Fe3NiPt (P2/c)

This crystal was built from Fe3Ni2 (C2/m; itself made from Fe by substitution) by making a 2 + 2 superlattice of Ni and Pt (010) planes ({110} on the underlying cubic axes).

Method
The geometry is from PBE (420 eV cutoff) under symmetry constraints. Values from the machine-learned potential MACE-MPA-0 follow a separate relaxation.

Computing times, on virtual CPUs of a shared Intel Xeon (Granite Rapids) server
Method | k-points | One run
PBE | 7×6×5 | 4.5 min on 12 CPUs
MACE-MPA-0 | n/a | under 1 s on 1 CPU
One run is the wall time to compute the 20-atom cell from scratch, at fixed geometry with those k-points, plus any analysis of its bands, orbitals and charges, which differs between methods.

The spins were started parallel, and another order may lie lower.

Structure
The crystal is monoclinic (P2/c). Its primitive cell in fractional coordinates:
a, b, c = 5.163, 6.418, 7.998 Å; α, β, γ = 107.52°, 90°, 90°
Fe 0.0029 0.1077 0.3081
Fe 0.26 0.5971 0.8029
Fe 0.49 0.0971 0.3029
Fe 0.7471 0.6077 0.8081
Fe 0.0062 0.5 0.5
Fe 0.2637 0 0
Fe 0.4863 0.5 0.5
Fe 0.7438 0 0
Fe 0.0029 0.8923 0.6919
Fe 0.26 0.4029 0.1971
Fe 0.49 0.9029 0.6971
Fe 0.7471 0.3923 0.1919
Pt 0.01 0.2876 0.9001
Pt 0.74 0.7876 0.4001
Pt 0.01 0.7124 0.0999
Pt 0.74 0.2124 0.5999
Ni 0.2453 0.7976 0.403
Ni 0.5047 0.2976 0.903
Ni 0.2453 0.2024 0.597
Ni 0.5047 0.7024 0.097

Properties
Formation energy (eV/atom): PBE gives −0.059, MACE-MPA-0 gives −0.050
Spin moment per atom (μB): PBE gives 1.80
Volume per atom (Å³): PBE gives 12.63, MACE-MPA-0 gives 12.71
Bulk modulus (GPa): MACE-MPA-0 gives 168

It has no band gap in PBE, and the states at the Fermi level are mainly Fe d. The force field EAM has no result, as it relaxes the crystal to another structure.

Stability
At 0 K, MACE-MPA-0 finds no imaginary vibration in a supercell of 80 atoms.